Relaxed structures: Sc2InAlN4

In Sc2InAlN4, every Al atom was replaced by Ga or Y. Each began in the structure of Sc2InAlN4, and the atoms and the lattice relaxed within its symmetry.

Sc2InAlN4 (Cmmm), relaxed in LDA (Quantum ESPRESSO):
{"group": "Cmmm", "cell": {"a": 6.207, "b": 8.814, "c": 3.087}, "sites": [["Al", "2c", 0, 0.5, 0.5], ["In", "2d", 0, 0, 0.5], ["N", "4g", 0.2259, 0.5, 0], ["N", "4j", 0, 0.2593, 0.5], ["Sc", "4e", 0.25, 0.25, 0]]}

Sc2InAlN4 (Cmmm), relaxed in rMS-RPBEl (VASP):
{"group": "Cmmm", "cell": {"a": 6.341, "b": 8.996, "c": 3.151}, "sites": [["Al", "2c", 0, 0.5, 0.5], ["In", "2d", 0, 0, 0.5], ["N", "4g", 0.2242, 0.5, 0], ["N", "4j", 0, 0.2587, 0.5], ["Sc", "4e", 0.25, 0.25, 0]]}

Sc2InGaN4 (Cmmm), relaxed in LDA (Quantum ESPRESSO):
{"group": "Cmmm", "cell": {"a": 6.242, "b": 8.957, "c": 3.103}, "sites": [["Ga", "2c", 0, 0.5, 0.5], ["In", "2d", 0, 0, 0.5], ["N", "4g", 0.2273, 0.5, 0], ["N", "4j", 0, 0.2498, 0.5], ["Sc", "4e", 0.25, 0.25, 0]]}

Sc2InYN4 (Cmmm), relaxed in LDA (Quantum ESPRESSO):
{"group": "Cmmm", "cell": {"a": 6.403, "b": 9.248, "c": 3.251}, "sites": [["In", "2d", 0, 0, 0.5], ["N", "4g", 0.2465, 0, 0], ["N", "4j", 0, 0.2521, 0.5], ["Sc", "4e", 0.25, 0.25, 0], ["Y", "2c", 0, 0.5, 0.5]]}

Sc2InYN4 (Cmmm), relaxed in rMS-RPBEl (VASP):
{"group": "Cmmm", "cell": {"a": 6.55, "b": 9.423, "c": 3.319}, "sites": [["In", "2d", 0, 0, 0.5], ["N", "4g", 0.2476, 0, 0], ["N", "4j", 0, 0.252, 0.5], ["Sc", "4e", 0.25, 0.25, 0], ["Y", "2c", 0, 0.5, 0.5]]}
